Relaxed structures: Fe3Ni20B6

One point defect at a time was put into Fe3Ni20B6: B vacancy; Ni vacancy (3-fold site). The perfect cell has 29 atoms. Its lattice was held, and the atoms relaxed.

Fe3Ni20B6 (Fm-3m), spin-polarized, relaxed in r2SCAN:
{"group": "Fm-3m", "cell": {"a": 10.371}, "sites": [["B", "24e", 0, 0, 0.2724], ["Fe", "4a", 0, 0, 0], ["Fe", "8c", 0.25, 0.25, 0.25], ["Ni", "32f", 0.1181, 0.1181, 0.3819], ["Ni", "48h", 0, 0.1694, 0.1694]]}

A neutral B vacancy in Fe3Ni20B6 (Fm-3m), 29-atom cell, spin-polarized, relaxed in r2SCAN:
{"group": "I4mm", "cell": {"a": 7.334, "c": 10.371}, "sites": [["B", "2a", 0, 0, 0.7302], ["B", "8c", 0.2274, 0.2274, 0.5009], ["Fe", "2a", 0, 0, 0.9986], ["Fe", "4b", 0, 0.5, 0.251], ["Ni", "8c", 0.1651, 0.1651, 0.1692], ["Ni", "8c", 0.1717, 0.1717, 0.8297], ["Ni", "8d", 0, 0.2361, 0.6185], ["Ni", "8d", 0, 0.2371, 0.3808], ["Ni", "8d", 0, 0.3385, 0.0003]]}

A neutral B vacancy in Fe3Ni20B6 (Fm-3m), 29-atom cell, spin-polarized, relaxed in PBEsol:
{"group": "I4mm", "cell": {"a": 7.307, "c": 10.334}, "sites": [["B", "2a", 0, 0, 0.7298], ["B", "8c", 0.2275, 0.2275, 0.5011], ["Fe", "2a", 0, 0, 0.9996], ["Fe", "4b", 0, 0.5, 0.2512], ["Ni", "8c", 0.1657, 0.1657, 0.1689], ["Ni", "8c", 0.1713, 0.1713, 0.8298], ["Ni", "8d", 0, 0.2369, 0.3807], ["Ni", "8d", 0, 0.237, 0.6188], ["Ni", "8d", 0, 0.3385, 0.9996]]}

A neutral Ni vacancy (3-fold site) in Fe3Ni20B6 (Fm-3m), 29-atom cell, spin-polarized, relaxed in r2SCAN:
{"group": "R3m", "cell": {"a": 7.334, "c": 17.964}, "sites": [["B", "9b", 0.0228, 0.5114, 0.2437], ["B", "9b", 0.1825, 0.3649, 0.0925], ["Fe", "3a", 0, 0, 0.0004], ["Fe", "3a", 0, 0, 0.2489], ["Fe", "3a", 0, 0, 0.7304], ["Ni", "3a", 0, 0, 0.3825], ["Ni", "9b", 0.0103, 0.5051, 0.1268], ["Ni", "9b", 0.1034, 0.5517, 0.5547], ["Ni", "9b", 0.1833, 0.3666, 0.2085], ["Ni", "9b", 0.2206, 0.4413, 0.7799], ["Ni", "18c", 0.0077, 0.3356, 0.3336]]}

A neutral Ni vacancy (3-fold site) in Fe3Ni20B6 (Fm-3m), 29-atom cell, spin-polarized, relaxed in PBEsol:
{"group": "R3m", "cell": {"a": 7.307, "c": 17.899}, "sites": [["B", "9b", 0.0229, 0.5115, 0.2438], ["B", "9b", 0.1825, 0.365, 0.0926], ["Fe", "3a", 0, 0, 0.0003], ["Fe", "3a", 0, 0, 0.2491], ["Fe", "3a", 0, 0, 0.726], ["Ni", "3a", 0, 0, 0.3831], ["Ni", "9b", 0.0076, 0.5038, 0.1268], ["Ni", "9b", 0.1034, 0.5517, 0.5549], ["Ni", "9b", 0.1832, 0.3665, 0.2086], ["Ni", "9b", 0.221, 0.442, 0.78], ["Ni", "18c", 0.0073, 0.3354, 0.3337]]}
